Relaxed structures: VRh3

Films of VRh3 with (311) faces were cut to different thicknesses. Each has the bulk's composition, and bare surfaces. The in-plane lattice was held at the bulk's, and all atoms relaxed.

The (311) surface of VRh3 (Pm-3m), 4.5 Å film, relaxed in r2SCAN:
16
Lattice="5.3369 0 0 -2.6684 8.8502 0 0 0 16.3966" pbc="T T F"
Rh 1.324 1.796 6.778
Rh 4.012 1.796 6.778
Rh 2.668 5.725 6.9
V 0 6.241 7.173
Rh -1.355 8.181 7.193
Rh 1.355 8.181 7.193
Rh 0 4.076 7.287
V 2.668 3.694 7.627
V 0 1.938 8.769
Rh 2.668 1.556 9.11
Rh -1.355 6.301 9.203
Rh 1.355 6.301 9.203
V 0 8.241 9.224
Rh 2.668 8.757 9.496
Rh 1.344 3.836 9.618
Rh 3.993 3.836 9.618

The (311) surface of VRh3 (Pm-3m), 4.5 Å film, relaxed in PBEsol:
16
Lattice="5.3105 0 0 -2.6553 8.8065 0 0 0 16.3966" pbc="T T F"
Rh 1.323 2.066 6.652
Rh 3.987 2.066 6.652
Rh 2.655 5.841 6.752
V 0 6.419 6.957
Rh -1.331 8.312 7.368
Rh 1.331 8.312 7.368
Rh 0 4.209 7.523
V 2.655 3.787 7.697
V 0 1.818 8.7
Rh 2.655 1.395 8.874
Rh -1.331 6.098 9.029
Rh 1.331 6.098 9.029
V 0 7.992 9.44
Rh 2.655 8.569 9.645
Rh 1.332 3.538 9.744
Rh 3.979 3.538 9.744

The (311) surface of VRh3 (Pm-3m), 5.7 Å film, relaxed in r2SCAN:
20
Lattice="5.3369 0 0 -2.6684 8.8502 0 0 0 17.5288" pbc="T T F"
Rh 2.668 5.948 6.52
Rh 1.329 2.172 6.665
Rh 4.008 2.172 6.665
V 0 6.604 6.733
Rh 0 4.331 7.253
Rh -1.359 8.443 7.576
Rh 1.359 8.443 7.576
V 2.668 3.96 7.823
V 0 1.609 8.764
Rh 2.668 1.609 8.764
Rh -1.334 6.034 8.764
Rh 1.334 6.034 8.764
V 0 8.109 9.706
Rh 1.31 3.625 9.953
Rh 4.027 3.625 9.953
Rh 2.668 7.738 10.276
V 2.668 5.465 10.796
Rh 1.329 1.046 10.864
Rh 4.008 1.046 10.864
Rh 0 6.121 11.009

The (311) surface of VRh3 (Pm-3m), 5.7 Å film, relaxed in PBEsol:
20
Lattice="5.3105 0 0 -2.6553 8.8065 0 0 0 17.5288" pbc="T T F"
Rh 2.655 5.984 6.539
Rh 1.326 2.14 6.666
Rh 3.984 2.14 6.666
V 0 6.557 6.73
Rh 0 4.268 7.303
Rh -1.348 8.401 7.589
Rh 1.348 8.401 7.589
V 2.655 3.946 7.814
V 0 1.601 8.764
Rh 2.655 1.601 8.764
Rh -1.328 6.004 8.764
Rh 1.328 6.004 8.764
V 0 8.063 9.715
Rh 1.308 3.608 9.94
Rh 4.003 3.608 9.94
Rh 2.655 7.741 10.226
V 2.655 5.452 10.799
Rh 1.326 1.062 10.863
Rh 3.984 1.062 10.863
Rh 0 6.025 10.99

The (311) surface of VRh3 (Pm-3m), 6.8 Å film, relaxed in r2SCAN:
24
Lattice="5.3369 0 0 -2.6684 8.8502 0 0 0 18.6611" pbc="T T F"
Rh 1.312 2.057 6.628
Rh 4.025 2.057 6.628
Rh 2.668 5.914 6.62
V 0 6.536 6.847
V 2.668 3.841 7.514
Rh 0 4.204 7.456
Rh -1.331 8.39 7.578
Rh 1.331 8.39 7.578
Rh 2.668 1.488 8.755
V 0 1.677 8.847
Rh -1.333 6.078 8.884
Rh 1.333 6.078 8.884
Rh 1.333 3.577 9.777
Rh 4.003 3.577 9.777
V 0 7.978 9.814
Rh 2.668 8.167 9.907
Rh 1.331 1.264 11.083
Rh 4.006 1.264 11.083
V 2.668 5.814 11.147
Rh 0 5.451 11.205
V 0 3.118 11.814
Rh 2.668 3.741 12.041
Rh -1.312 7.598 12.033
Rh 1.312 7.598 12.033

The (311) surface of VRh3 (Pm-3m), 6.8 Å film, relaxed in PBEsol:
24
Lattice="5.3105 0 0 -2.6553 8.8065 0 0 0 18.6611" pbc="T T F"
Rh 1.311 2.055 6.64
Rh 4 2.055 6.64
Rh 2.655 5.955 6.619
V 0 6.5 6.833
V 2.655 3.864 7.54
Rh 0 4.162 7.491
Rh -1.322 8.36 7.599
Rh 1.322 8.36 7.599
Rh 2.655 1.502 8.753
V 0 1.655 8.825
Rh -1.327 6.045 8.864
Rh 1.327 6.045 8.864
Rh 1.327 3.563 9.797
Rh 3.984 3.563 9.797
V 0 7.952 9.836
Rh 2.655 8.105 9.908
Rh 1.322 1.247 11.062
Rh 3.989 1.247 11.062
V 2.655 5.743 11.121
Rh 0 5.446 11.17
V 0 3.107 11.828
Rh 2.655 3.652 12.042
Rh -1.311 7.552 12.021
Rh 1.311 7.552 12.021
